Relaxed structures: Co2Ag2In3Al3

Biaxial strain was applied to Co2Ag2In3Al3 in the (001) plane. Positive strain is tensile. Indices refer to the conventional cell of the ordered crystal (Pm). The atoms and the rest of the lattice relaxed, so that the only stress is the imposed one.

Co2Ag2In3Al3 (Pm), -1.5% biaxial strain in the (001) plane, relaxed in PBEsol (VASP):
{"group": "Pm", "cell": {"a": 5.201, "b": 4.112, "c": 8.023, "beta": 90.39}, "sites": [["Ag", "1a", 0.1314, 0, 0.1958], ["Ag", "1b", 0.8622, 0.5, 0.3441], ["Al", "1a", 0.3522, 0, 0.7743], ["Al", "1a", 0.9807, 0, 0.5365], ["Al", "1b", 0.6583, 0.5, 0.699], ["Co", "1a", 0.842, 0, 0.8135], ["Co", "1b", 0.1437, 0.5, 0.6683], ["In", "1a", 0.6198, 0, 0.1057], ["In", "1b", 0.0368, 0.5, 0.9747], ["In", "1b", 0.373, 0.5, 0.3881]]}

Co2Ag2In3Al3 (Pm), -3% biaxial strain in the (001) plane, relaxed in PBEsol (VASP):
{"group": "Pm", "cell": {"a": 5.119, "b": 4.049, "c": 8.198, "beta": 91.14}, "sites": [["Ag", "1a", 0.138, 0, 0.199], ["Ag", "1b", 0.8573, 0.5, 0.3371], ["Al", "1a", 0.3506, 0, 0.7738], ["Al", "1a", 0.9729, 0, 0.5367], ["Al", "1b", 0.6565, 0.5, 0.7011], ["Co", "1a", 0.8448, 0, 0.811], ["Co", "1b", 0.1411, 0.5, 0.671], ["In", "1a", 0.6224, 0, 0.0974], ["In", "1b", 0.0462, 0.5, 0.9744], ["In", "1b", 0.37, 0.5, 0.3986]]}

Co2Ag2In3Al3 (Pm), -4.5% biaxial strain in the (001) plane, relaxed in PBEsol (VASP):
{"group": "Pm", "cell": {"a": 5.043, "b": 3.986, "c": 8.414, "beta": 91.88}, "sites": [["Ag", "1a", 0.1485, 0, 0.2036], ["Ag", "1b", 0.8477, 0.5, 0.3271], ["Al", "1a", 0.3492, 0, 0.7729], ["Al", "1a", 0.9633, 0, 0.5363], ["Al", "1b", 0.6549, 0.5, 0.7041], ["Co", "1a", 0.8479, 0, 0.8079], ["Co", "1b", 0.1385, 0.5, 0.6752], ["In", "1a", 0.6267, 0, 0.0865], ["In", "1b", 0.0584, 0.5, 0.9751], ["In", "1b", 0.3649, 0.5, 0.4113]]}

Co2Ag2In3Al3 (Pm), -4.5% biaxial strain in the (001) plane, other dimensions held, relaxed in PBEsol (VASP):
{"group": "Pm", "cell": {"a": 5.043, "b": 3.986, "c": 7.866, "beta": 90.11}, "sites": [["Ag", "1a", 0.135, 0, 0.1966], ["Ag", "1b", 0.859, 0.5, 0.3403], ["Al", "1a", 0.351, 0, 0.7785], ["Al", "1a", 0.9777, 0, 0.5342], ["Al", "1b", 0.6552, 0.5, 0.6969], ["Co", "1a", 0.8437, 0, 0.8139], ["Co", "1b", 0.1427, 0.5, 0.6687], ["In", "1a", 0.6217, 0, 0.1047], ["In", "1b", 0.0424, 0.5, 0.9765], ["In", "1b", 0.3717, 0.5, 0.3896]]}
